Relaxed structures: WPd7

The amount of Cu in WPd7 was varied, by putting it in place of one Pd atom (next to 8 Pd and 4 W) in cells of 32, 16 and 8 atoms. In each cell the atoms and the lattice relaxed.

WPd7 (I4/mmm), relaxed in HSE06 (our DFT code):
{"group": "I4/mmm", "cell": {"a": 3.925, "c": 15.424}, "sites": [["Pd", "2b", 0, 0, 0.5], ["Pd", "4e", 0, 0, 0.2525], ["Pd", "8g", 0, 0.5, 0.1187], ["W", "2a", 0, 0, 0]]}

WPd7 (I4/mmm), relaxed in rev-vdW-DF2 (CP2K):
{"group": "I4/mmm", "cell": {"a": 3.942, "c": 15.54}, "sites": [["Pd", "2b", 0, 0, 0.5], ["Pd", "4e", 0, 0, 0.2522], ["Pd", "8g", 0, 0.5, 0.12], ["W", "2a", 0, 0, 0]]}

Cu substituting for Pd (next to 8 Pd and 4 W) in WPd7 (I4/mmm), 3.57% Cu, relaxed in r2SCAN (our DFT code):
{"group": "C2/m", "cell": {"a": 11.101, "b": 11.099, "c": 8.187, "beta": 109.81}, "sites": [["Cu", "2a", 0, 0, 0], ["Pd", "2b", 0, 0.5, 0], ["Pd", "4e", 0.25, 0.25, 0], ["Pd", "4i", 0.123, 0, 0.4943], ["Pd", "4i", 0.1246, 0.5, 0.4961], ["Pd", "8j", 0.0643, 0.123, 0.7658], ["Pd", "8j", 0.0652, 0.3746, 0.7595], ["Pd", "8j", 0.1265, 0.2494, 0.506], ["Pd", "8j", 0.1814, 0.1229, 0.2341], ["Pd", "8j", 0.1854, 0.3745, 0.2405], ["W", "4g", 0, 0.2516, 0], ["W", "4i", 0.2484, 0.5, 0.0002]]}

Cu substituting for Pd (next to 8 Pd and 4 W) in WPd7 (I4/mmm), 3.57% Cu, relaxed in PBEsol (our DFT code):
{"group": "C2/m", "cell": {"a": 11.017, "b": 11.015, "c": 8.134, "beta": 109.8}, "sites": [["Cu", "2a", 0, 0, 0], ["Pd", "2b", 0, 0.5, 0], ["Pd", "4e", 0.25, 0.25, 0], ["Pd", "4i", 0.1232, 0, 0.4949], ["Pd", "4i", 0.1247, 0.5, 0.4964], ["Pd", "8j", 0.064, 0.1232, 0.7639], ["Pd", "8j", 0.0648, 0.3746, 0.7582], ["Pd", "8j", 0.1264, 0.2494, 0.5055], ["Pd", "8j", 0.182, 0.1231, 0.236], ["Pd", "8j", 0.1857, 0.3745, 0.2418], ["W", "4g", 0, 0.2513, 0], ["W", "4i", 0.2486, 0.5, 0.0002]]}

Cu substituting for Pd (next to 8 Pd and 4 W) in WPd7 (I4/mmm), 3.57% Cu, relaxed in HSE06 (our DFT code):
{"group": "C2/m", "cell": {"a": 11.107, "b": 11.106, "c": 8.161, "beta": 109.88}, "sites": [["Cu", "2a", 0, 0, 0], ["Pd", "2b", 0, 0.5, 0], ["Pd", "4e", 0.25, 0.25, 0], ["Pd", "4i", 0.1227, 0, 0.4934], ["Pd", "4i", 0.1246, 0.5, 0.4958], ["Pd", "8j", 0.0648, 0.1229, 0.7682], ["Pd", "8j", 0.0657, 0.3745, 0.7614], ["Pd", "8j", 0.1266, 0.2493, 0.5064], ["Pd", "8j", 0.1807, 0.1229, 0.2318], ["Pd", "8j", 0.1849, 0.3745, 0.2386], ["W", "4g", 0, 0.2527, 0], ["W", "4i", 0.2473, 0.5, 0.0002]]}

Cu substituting for Pd (next to 8 Pd and 4 W) in WPd7 (I4/mmm), 7.14% Cu, relaxed in r2SCAN (our DFT code):
{"group": "Cmmm", "cell": {"a": 5.547, "b": 15.341, "c": 5.547}, "sites": [["Cu", "2d", 0, 0, 0.5], ["Pd", "2b", 0, 0.5, 0], ["Pd", "4i", 0, 0.2539, 0], ["Pd", "4j", 0, 0.2476, 0.5], ["Pd", "16r", 0.2461, 0.1178, 0.2533], ["W", "2a", 0, 0, 0], ["W", "2c", 0, 0.5, 0.5]]}

Cu substituting for Pd (next to 8 Pd and 4 W) in WPd7 (I4/mmm), 7.14% Cu, relaxed in PBEsol (our DFT code):
{"group": "Cmmm", "cell": {"a": 5.504, "b": 15.252, "c": 5.504}, "sites": [["Cu", "2d", 0, 0, 0.5], ["Pd", "2b", 0, 0.5, 0], ["Pd", "4i", 0, 0.2536, 0], ["Pd", "4j", 0, 0.2478, 0.5], ["Pd", "16r", 0.2464, 0.1186, 0.2529], ["W", "2a", 0, 0, 0], ["W", "2c", 0, 0.5, 0.5]]}

Cu substituting for Pd (next to 8 Pd and 4 W) in WPd7 (I4/mmm), 7.14% Cu, relaxed in HSE06 (our DFT code):
{"group": "Cmmm", "cell": {"a": 5.557, "b": 15.255, "c": 5.559}, "sites": [["Cu", "2d", 0, 0, 0.5], ["Pd", "2b", 0, 0.5, 0], ["Pd", "4i", 0, 0.2542, 0], ["Pd", "4j", 0, 0.2473, 0.5], ["Pd", "16r", 0.2459, 0.1167, 0.2534], ["W", "2a", 0, 0, 0], ["W", "2c", 0, 0.5, 0.5]]}

Cu substituting for Pd (next to 8 Pd and 4 W) in WPd7 (I4/mmm), 14.3% Cu, relaxed in r2SCAN (our DFT code):
{"group": "I4/mmm", "cell": {"a": 3.905, "c": 15.313}, "sites": [["Cu", "2b", 0, 0, 0.5], ["Pd", "4e", 0, 0, 0.2536], ["Pd", "8g", 0, 0.5, 0.1157], ["W", "2a", 0, 0, 0]]}

Cu substituting for Pd (next to 8 Pd and 4 W) in WPd7 (I4/mmm), 14.3% Cu, relaxed in PBEsol (our DFT code):
{"group": "I4/mmm", "cell": {"a": 3.876, "c": 15.22}, "sites": [["Cu", "2b", 0, 0, 0.5], ["Pd", "4e", 0, 0, 0.2534], ["Pd", "8g", 0, 0.5, 0.1168], ["W", "2a", 0, 0, 0]]}

Cu substituting for Pd (next to 8 Pd and 4 W) in WPd7 (I4/mmm), 14.3% Cu, relaxed in HSE06 (our DFT code):
{"group": "I4/mmm", "cell": {"a": 3.914, "c": 15.254}, "sites": [["Cu", "2b", 0, 0, 0.5], ["Pd", "4e", 0, 0, 0.2535], ["Pd", "8g", 0, 0.5, 0.1146], ["W", "2a", 0, 0, 0]]}

Cu substituting for Pd (next to 8 Pd and 4 W) in WPd7 (I4/mmm), 14.3% Cu, relaxed in rev-vdW-DF2 (CP2K):
{"group": "I4/mmm", "cell": {"a": 3.922, "c": 15.393}, "sites": [["Cu", "2b", 0, 0, 0.5], ["Pd", "4e", 0, 0, 0.2534], ["Pd", "8g", 0, 0.5, 0.1164], ["W", "2a", 0, 0, 0]]}
